Relaxed structures: C2Cl4N3P

Biaxial strain was applied to C2Cl4N3P in the (010) plane. Positive strain is tensile. Indices refer to the conventional cell of the ordered crystal (Cmcm). The atoms and the rest of the lattice relaxed, so that the only stress is the imposed one.

C2Cl4N3P (Cmcm), relaxed in r2SCAN+D4 (our DFT code):
{"group": "Cmcm", "cell": {"a": 7.028, "b": 12.804, "c": 8.633}, "sites": [["C", "8f", 0, 0.2221, 0.6191], ["Cl", "8f", 0, 0.2996, 0.0465], ["Cl", "8g", 0.2228, 0.0433, 0.25], ["N", "4c", 0, 0.2772, 0.75], ["N", "8f", 0, 0.1214, 0.5952], ["P", "4c", 0, 0.0506, 0.75]]}

C2Cl4N3P (Cmcm), relaxed in LDA (CP2K):
{"group": "Cmcm", "cell": {"a": 6.752, "b": 12.47, "c": 8.428}, "sites": [["C", "8f", 0, 0.2196, 0.6155], ["Cl", "8f", 0, 0.2992, 0.0527], ["Cl", "8g", 0.2319, 0.053, 0.25], ["N", "4c", 0, 0.2755, 0.75], ["N", "8f", 0, 0.1162, 0.5921], ["P", "4c", 0, 0.0432, 0.75]]}

C2Cl4N3P (Cmcm), -1.5% biaxial strain in the (010) plane, relaxed in HSE06+D3 (VASP):
{"group": "Cmcm", "cell": {"a": 7.18, "b": 12.995, "c": 8.635}, "sites": [["C", "8f", 0, 0.2249, 0.6191], ["Cl", "8f", 0, 0.3, 0.045], ["Cl", "8g", 0.2164, 0.0363, 0.25], ["N", "4c", 0, 0.279, 0.75], ["N", "8f", 0, 0.1256, 0.5962], ["P", "4c", 0, 0.0559, 0.75]]}

C2Cl4N3P (Cmcm), -1.5% biaxial strain in the (010) plane, relaxed in rVV10 (our DFT code):
{"group": "Cmcm", "cell": {"a": 6.862, "b": 12.859, "c": 8.44}, "sites": [["C", "8f", 0, 0.2236, 0.6149], ["Cl", "8f", 0, 0.3022, 0.0553], ["Cl", "8g", 0.2315, 0.0434, 0.25], ["N", "4c", 0, 0.2786, 0.75], ["N", "8f", 0, 0.1226, 0.5894], ["P", "4c", 0, 0.0513, 0.75]]}

C2Cl4N3P (Cmcm), -1.5% biaxial strain in the (010) plane, relaxed in r2SCAN+D3(BJ) (our DFT code):
{"group": "Cmcm", "cell": {"a": 6.909, "b": 12.907, "c": 8.489}, "sites": [["C", "8f", 0, 0.2203, 0.6169], ["Cl", "8f", 0, 0.2973, 0.0511], ["Cl", "8g", 0.2268, 0.043, 0.25], ["N", "4c", 0, 0.275, 0.75], ["N", "8f", 0, 0.1204, 0.5926], ["P", "4c", 0, 0.0501, 0.75]]}

C2Cl4N3P (Cmcm), -1.5% biaxial strain in the (010) plane, relaxed in r2SCAN+D4 (our DFT code):
{"group": "Cmcm", "cell": {"a": 6.918, "b": 12.92, "c": 8.505}, "sites": [["C", "8f", 0, 0.2199, 0.6172], ["Cl", "8f", 0, 0.2969, 0.0506], ["Cl", "8g", 0.2264, 0.0431, 0.25], ["N", "4c", 0, 0.2746, 0.75], ["N", "8f", 0, 0.1202, 0.5929], ["P", "4c", 0, 0.0499, 0.75]]}

C2Cl4N3P (Cmcm), -1.5% biaxial strain in the (010) plane, relaxed in LDA (CP2K):
{"group": "Cmcm", "cell": {"a": 6.652, "b": 12.574, "c": 8.302}, "sites": [["C", "8f", 0, 0.2181, 0.6137], ["Cl", "8f", 0, 0.2972, 0.0566], ["Cl", "8g", 0.2352, 0.0524, 0.25], ["N", "4c", 0, 0.2735, 0.75], ["N", "8f", 0, 0.1156, 0.5898], ["P", "4c", 0, 0.0431, 0.75]]}

C2Cl4N3P (Cmcm), -0.75% biaxial strain in the (010) plane, relaxed in HSE06+D3 (VASP):
{"group": "Cmcm", "cell": {"a": 7.235, "b": 12.933, "c": 8.701}, "sites": [["C", "8f", 0, 0.226, 0.62], ["Cl", "8f", 0, 0.3014, 0.0429], ["Cl", "8g", 0.2147, 0.0365, 0.25], ["N", "4c", 0, 0.2803, 0.75], ["N", "8f", 0, 0.1262, 0.5973], ["P", "4c", 0, 0.0562, 0.75]]}

C2Cl4N3P (Cmcm), -0.75% biaxial strain in the (010) plane, relaxed in rVV10 (our DFT code):
{"group": "Cmcm", "cell": {"a": 6.914, "b": 12.802, "c": 8.504}, "sites": [["C", "8f", 0, 0.2241, 0.6158], ["Cl", "8f", 0, 0.303, 0.0534], ["Cl", "8g", 0.2298, 0.044, 0.25], ["N", "4c", 0, 0.2794, 0.75], ["N", "8f", 0, 0.1227, 0.5906], ["P", "4c", 0, 0.0511, 0.75]]}

C2Cl4N3P (Cmcm), -0.75% biaxial strain in the (010) plane, relaxed in r2SCAN+D3(BJ) (our DFT code):
{"group": "Cmcm", "cell": {"a": 6.962, "b": 12.851, "c": 8.554}, "sites": [["C", "8f", 0, 0.2209, 0.6179], ["Cl", "8f", 0, 0.2982, 0.0491], ["Cl", "8g", 0.2251, 0.0435, 0.25], ["N", "4c", 0, 0.2759, 0.75], ["N", "8f", 0, 0.1206, 0.5937], ["P", "4c", 0, 0.05, 0.75]]}

C2Cl4N3P (Cmcm), -0.75% biaxial strain in the (010) plane, relaxed in r2SCAN+D4 (our DFT code):
{"group": "Cmcm", "cell": {"a": 6.971, "b": 12.869, "c": 8.569}, "sites": [["C", "8f", 0, 0.2207, 0.6182], ["Cl", "8f", 0, 0.2979, 0.0485], ["Cl", "8g", 0.2247, 0.0434, 0.25], ["N", "4c", 0, 0.2756, 0.75], ["N", "8f", 0, 0.1205, 0.5941], ["P", "4c", 0, 0.05, 0.75]]}

C2Cl4N3P (Cmcm), -0.75% biaxial strain in the (010) plane, relaxed in LDA (CP2K):
{"group": "Cmcm", "cell": {"a": 6.703, "b": 12.516, "c": 8.365}, "sites": [["C", "8f", 0, 0.2192, 0.6146], ["Cl", "8f", 0, 0.2986, 0.0547], ["Cl", "8g", 0.2335, 0.0525, 0.25], ["N", "4c", 0, 0.2749, 0.75], ["N", "8f", 0, 0.1162, 0.5909], ["P", "4c", 0, 0.0435, 0.75]]}

C2Cl4N3P (Cmcm), +0.75% biaxial strain in the (010) plane, relaxed in HSE06+D3 (VASP):
{"group": "Cmcm", "cell": {"a": 7.344, "b": 12.808, "c": 8.832}, "sites": [["C", "8f", 0, 0.2273, 0.6218], ["Cl", "8f", 0, 0.3034, 0.0388], ["Cl", "8g", 0.2116, 0.0377, 0.25], ["N", "4c", 0, 0.2821, 0.75], ["N", "8f", 0, 0.1265, 0.5995], ["P", "4c", 0, 0.0558, 0.75]]}

C2Cl4N3P (Cmcm), +0.75% biaxial strain in the (010) plane, relaxed in rVV10 (our DFT code):
{"group": "Cmcm", "cell": {"a": 7.018, "b": 12.687, "c": 8.633}, "sites": [["C", "8f", 0, 0.2253, 0.6177], ["Cl", "8f", 0, 0.3048, 0.0494], ["Cl", "8g", 0.2265, 0.0452, 0.25], ["N", "4c", 0, 0.281, 0.75], ["N", "8f", 0, 0.123, 0.5929], ["P", "4c", 0, 0.0507, 0.75]]}

C2Cl4N3P (Cmcm), +0.75% biaxial strain in the (010) plane, relaxed in r2SCAN+D3(BJ) (our DFT code):
{"group": "Cmcm", "cell": {"a": 7.067, "b": 12.747, "c": 8.683}, "sites": [["C", "8f", 0, 0.2221, 0.6197], ["Cl", "8f", 0, 0.2999, 0.045], ["Cl", "8g", 0.2217, 0.0445, 0.25], ["N", "4c", 0, 0.2775, 0.75], ["N", "8f", 0, 0.1209, 0.596], ["P", "4c", 0, 0.0498, 0.75]]}

C2Cl4N3P (Cmcm), +0.75% biaxial strain in the (010) plane, relaxed in r2SCAN+D4 (our DFT code):
{"group": "Cmcm", "cell": {"a": 7.076, "b": 12.763, "c": 8.699}, "sites": [["C", "8f", 0, 0.2219, 0.62], ["Cl", "8f", 0, 0.2997, 0.0444], ["Cl", "8g", 0.2214, 0.0443, 0.25], ["N", "4c", 0, 0.2772, 0.75], ["N", "8f", 0, 0.1209, 0.5963], ["P", "4c", 0, 0.0499, 0.75]]}

C2Cl4N3P (Cmcm), +0.75% biaxial strain in the (010) plane, relaxed in LDA (CP2K):
{"group": "Cmcm", "cell": {"a": 6.804, "b": 12.412, "c": 8.491}, "sites": [["C", "8f", 0, 0.2206, 0.6165], ["Cl", "8f", 0, 0.3005, 0.0506], ["Cl", "8g", 0.2302, 0.0533, 0.25], ["N", "4c", 0, 0.2767, 0.75], ["N", "8f", 0, 0.1167, 0.5932], ["P", "4c", 0, 0.0434, 0.75]]}

C2Cl4N3P (Cmcm), +1.5% biaxial strain in the (010) plane, relaxed in HSE06+D3 (VASP):
{"group": "Cmcm", "cell": {"a": 7.399, "b": 12.746, "c": 8.898}, "sites": [["C", "8f", 0, 0.2281, 0.1228], ["Cl", "8f", 0, 0.3046, 0.5367], ["Cl", "8g", 0.2101, 0.0381, 0.75], ["N", "4c", 0, 0.2832, 0.25], ["N", "8f", 0, 0.1268, 0.1006], ["P", "4c", 0, 0.0559, 0.25]]}

C2Cl4N3P (Cmcm), +1.5% biaxial strain in the (010) plane, relaxed in rVV10 (our DFT code):
{"group": "Cmcm", "cell": {"a": 7.071, "b": 12.631, "c": 8.697}, "sites": [["C", "8f", 0, 0.2259, 0.6186], ["Cl", "8f", 0, 0.3057, 0.0473], ["Cl", "8g", 0.2248, 0.0458, 0.25], ["N", "4c", 0, 0.2819, 0.75], ["N", "8f", 0, 0.1231, 0.594], ["P", "4c", 0, 0.0505, 0.75]]}

C2Cl4N3P (Cmcm), +1.5% biaxial strain in the (010) plane, relaxed in r2SCAN+D3(BJ) (our DFT code):
{"group": "Cmcm", "cell": {"a": 7.12, "b": 12.695, "c": 8.747}, "sites": [["C", "8f", 0, 0.2227, 0.6206], ["Cl", "8f", 0, 0.3009, 0.0429], ["Cl", "8g", 0.2201, 0.045, 0.25], ["N", "4c", 0, 0.2783, 0.75], ["N", "8f", 0, 0.1211, 0.5971], ["P", "4c", 0, 0.0497, 0.75]]}

C2Cl4N3P (Cmcm), +1.5% biaxial strain in the (010) plane, relaxed in r2SCAN+D4 (our DFT code):
{"group": "Cmcm", "cell": {"a": 7.129, "b": 12.713, "c": 8.764}, "sites": [["C", "8f", 0, 0.2225, 0.621], ["Cl", "8f", 0, 0.3005, 0.0423], ["Cl", "8g", 0.2197, 0.0448, 0.25], ["N", "4c", 0, 0.278, 0.75], ["N", "8f", 0, 0.121, 0.5974], ["P", "4c", 0, 0.0498, 0.75]]}

C2Cl4N3P (Cmcm), +1.5% biaxial strain in the (010) plane, relaxed in LDA (CP2K):
{"group": "Cmcm", "cell": {"a": 6.855, "b": 12.358, "c": 8.555}, "sites": [["C", "8f", 0, 0.2215, 0.6174], ["Cl", "8f", 0, 0.3016, 0.0486], ["Cl", "8g", 0.2286, 0.0535, 0.25], ["N", "4c", 0, 0.2778, 0.75], ["N", "8f", 0, 0.1171, 0.5943], ["P", "4c", 0, 0.0435, 0.75]]}

C2Cl4N3P (Cmcm), +1.5% biaxial strain in the (010) plane, other dimensions held, relaxed in HSE06+D3 (VASP):
{"group": "Cmcm", "cell": {"a": 7.399, "b": 12.869, "c": 8.898}, "sites": [["C", "8f", 0, 0.2266, 0.6228], ["Cl", "8f", 0, 0.3023, 0.0367], ["Cl", "8g", 0.21, 0.0373, 0.25], ["N", "4c", 0, 0.2812, 0.75], ["N", "8f", 0, 0.1262, 0.6007], ["P", "4c", 0, 0.0559, 0.75]]}

C2Cl4N3P (Cmcm), +1.5% biaxial strain in the (010) plane, other dimensions held, relaxed in rVV10 (our DFT code):
{"group": "Cmcm", "cell": {"a": 7.071, "b": 12.744, "c": 8.697}, "sites": [["C", "8f", 0, 0.2246, 0.6187], ["Cl", "8f", 0, 0.3036, 0.0474], ["Cl", "8g", 0.2247, 0.045, 0.25], ["N", "4c", 0, 0.2802, 0.75], ["N", "8f", 0, 0.1227, 0.5941], ["P", "4c", 0, 0.0507, 0.75]]}

C2Cl4N3P (Cmcm), +1.5% biaxial strain in the (010) plane, other dimensions held, relaxed in r2SCAN+D3(BJ) (our DFT code):
{"group": "Cmcm", "cell": {"a": 7.12, "b": 12.798, "c": 8.747}, "sites": [["C", "8f", 0, 0.2215, 0.6207], ["Cl", "8f", 0, 0.299, 0.0429], ["Cl", "8g", 0.22, 0.0443, 0.25], ["N", "4c", 0, 0.2767, 0.75], ["N", "8f", 0, 0.1207, 0.5971], ["P", "4c", 0, 0.0498, 0.75]]}

C2Cl4N3P (Cmcm), +1.5% biaxial strain in the (010) plane, other dimensions held, relaxed in r2SCAN+D4 (our DFT code):
{"group": "Cmcm", "cell": {"a": 7.129, "b": 12.813, "c": 8.764}, "sites": [["C", "8f", 0, 0.2214, 0.621], ["Cl", "8f", 0, 0.2987, 0.0423], ["Cl", "8g", 0.2197, 0.0441, 0.25], ["N", "4c", 0, 0.2765, 0.75], ["N", "8f", 0, 0.1207, 0.5974], ["P", "4c", 0, 0.05, 0.75]]}

C2Cl4N3P (Cmcm), +1.5% biaxial strain in the (010) plane, other dimensions held, relaxed in LDA (CP2K):
{"group": "Cmcm", "cell": {"a": 6.855, "b": 12.469, "c": 8.555}, "sites": [["C", "8f", 0, 0.2195, 0.6175], ["Cl", "8f", 0, 0.2989, 0.0486], ["Cl", "8g", 0.2284, 0.0535, 0.25], ["N", "4c", 0, 0.2754, 0.75], ["N", "8f", 0, 0.116, 0.5944], ["P", "4c", 0, 0.043, 0.75]]}
